Computed properties of ZrTiTa2Ge2 (Cmcm)

This crystal was modelled from HfTaGe (I4/mmm) by replacing Hf by Nb, then replacing Nb by Ti, then replacing 50% of the Ti by Zr in an ordered pattern.

Method
We optimised the atoms and lattice with plane-wave r2SCAN in VASP, keeping the symmetry. For comparison we relaxed it with PBEsol (VASP), the machine-learned potential PET-OMat-S and SOGGA11 (VASP).

Computing times, on virtual CPUs of a shared Intel Xeon server
Method | k-points | One run
r2SCAN (VASP) | 7×7×7 | not given
r2SCAN (GPAW) | 7×7×7 | 13 min on 8 CPUs
PBEsol (VASP) | 7×7×7 | not given
SOGGA11 (VASP) | 7×7×7 | not given
PET-OMat-S | n/a | under 1 s on 1 CPU
One run is the wall time to compute the 12-atom cell from scratch, at fixed geometry with those k-points, plus any analysis of its bands, orbitals and charges, which differs between methods.

SOGGA11 is a GGA of the Minnesota family, which keeps the gradient expansion to second order and was otherwise fitted to molecules. The density of states is a broadened average over interpolated bands, and can be 20% or more from the value at the Fermi level itself.

Properties
Property | r2SCAN | PBEsol | PET-OMat-S | SOGGA11
Formation energy (eV/atom) | −0.600 | −0.590 | −0.538 | −0.667
Volume per atom (Å³) | 17.91 | 17.50 | 18.07 | 18.58
Bulk modulus (GPa) | n/a | n/a | 144 | n/a
Density of states within 0.4 eV of E_F (states/eV per atom) | 0.52 | 0.56 | n/a | 0.61

It has no band gap in r2SCAN, and the states at the Fermi level are mainly Ta d and Ti d.

Stability
At 0 K, PET-OMat-S finds no imaginary vibration in a supercell of 48 atoms. Its r2SCAN energy of mixing from TiTaGe and ZrTaGe in the I4/mmm structure is +20 meV/atom.

Structure
data_ZrTiTa2Ge2
_symmetry_space_group_name_H-M 'Cmcm'
_symmetry_Int_Tables_number 63
_cell_length_a 5.426
_cell_length_b 14.594
_cell_length_c 5.428
_cell_angle_alpha 90
_cell_angle_beta 90
_cell_angle_gamma 90
loop_
_atom_site_label
_atom_site_fract_x
_atom_site_fract_y
_atom_site_fract_z
Ge1 0 0.1141 0.25
Ge2 0 0.3901 0.25
Zr1 0 0.073 0.75
Ti1 0 0.5768 0.25
Ta1 0.25 0.25 0